Tetragonal SmCo4Sb6 from first principles

The starting structure is that of GdRu4Sn6 (I-42m), with Gd replaced by Sm, Ru replaced by Co, and Sn replaced by Sb.

Method
VASP relaxed the atoms and the lattice in PBE, with PBE PAW potentials (Co, Sb, Sm_3), a 520 eV cutoff, Gaussian smearing of 0.1 eV and 5×5×5 k-points along the computed cell's own vectors. The spins are collinear and spin–orbit coupling is left out, so no moment has an orbital part. An atom's moment is the part within a sphere round it, so the atoms' moments needn't add up to the cell's. In a test, such moments on V to Ni lay typically 0.2 to 0.4 μB from measured ordered moments. In a test, a search of spin orders like the one below ended with antiparallel spins for three in four known antiferromagnets, and with parallel ones for seven in eight ferromagnets.

Computing times, on virtual CPUs of a shared server
Method | k-points | Work | Runs | Total CPU time
PBE (VASP) | 5×5×5 | 1 cell of 11 atoms, relaxed | 7 | 2.9 h
A total includes any relaxation, mostly from another method's geometry, and further runs for band edges, spin states, other properties or references, whose cells and meshes can differ.

The 4f electrons of Sm are frozen in the core, as in Sm³⁺, so no computed moment includes theirs. By Hund's rules the free ion has 0.71 μB, from spin and orbit together, and a crystal's field can lower that. The PBE formation energy is against the pure elements, each relaxed by the same method, and has no fitted corrections. In a test on known compounds, such values lay typically 0.05 eV per atom from measured enthalpies, and over 0.18 in one case of ten. It doesn't show whether the crystal is stable against other compounds.

Structure
The crystal is tetragonal, I-42m (No. 121), with a = 6.954 Å, c = 9.264 Å. These and the sites are of the conventional cell, and the computed one has 11 atoms.

Element | Site | Position | Spin moment in PBE, without the 4f electrons of Sm (μB)
Co | 8i | 0.3058, 0.3058, 0.4086 | 0.54
Sb | 4c | 0, 1/2, 0 | 0.00
Sb | 8i | 0.1595, 0.1595, 0.1900 | 0.00
Sm | 2b | 0, 0, 1/2 | 0.01

Results
Net spin moment of the 11-atom cell, without the 4f electrons of Sm: PBE gives 2.11 μB
Formation energy: PBE gives −0.164 eV/atom
Volume: PBE gives 20.36 Å³ per atom

In PBE the state given has parallel spins, and no gap or one of under 0.1 eV. Its spins started with sizes of 2.5 μB on Co. The crystal was first relaxed from a start with parallel spins, and two other patterns of signs were then tried at that geometry. The first state is the one given. The nearest other had antiparallel spins that cancel, and lay 11 meV per atom of Co above it. An order that wasn't tried may lie lower. The relaxation kept the symmetry of the atoms and their starting spins. Any distortions of under 0.02 Å were then averaged out.